Relaxed structures: Hg3SeTe2

Films of Hg3SeTe2 with (11-20) faces were cut to different thicknesses. Each has the bulk's composition, and bare surfaces. Indices refer to the conventional cell of the ordered crystal (P3m1). On the cubic axes of the simpler crystal in which Se and Te aren't told apart, (11-20) is of the type {110}. The in-plane lattice was held at the bulk's, and all atoms relaxed.

The (11-20) surface of Hg3SeTe2 (P3m1), 9.1 Å film, relaxed in PBEsol (Quantum ESPRESSO):
24
Lattice="11.078 0 0 0 7.8429 0 0 0 19.788" pbc="T T F"
Te 10.158 6.446 6.127
Te 6.297 1.245 6.175
Se 2.719 3.764 6.485
Hg 7.567 6.784 7.086
Hg 0.229 4.157 7.18
Hg 3.772 1.496 7.316
Hg 7.368 2.587 8.344
Hg 0.086 7.81 8.314
Hg 3.606 5.286 8.393
Te 10.103 2.479 8.999
Te 6.362 5.148 8.962
Se 2.662 7.7 8.99
Te 6.362 1.226 10.826
Se 2.662 3.778 10.798
Te 10.103 6.401 10.789
Hg 3.606 1.364 11.395
Hg 7.368 6.508 11.444
Hg 0.086 3.888 11.474
Hg 3.772 5.418 12.472
Hg 0.229 0.235 12.608
Hg 7.567 2.862 12.702
Se 2.719 7.685 13.303
Te 6.297 5.166 13.614
Te 10.158 2.524 13.661
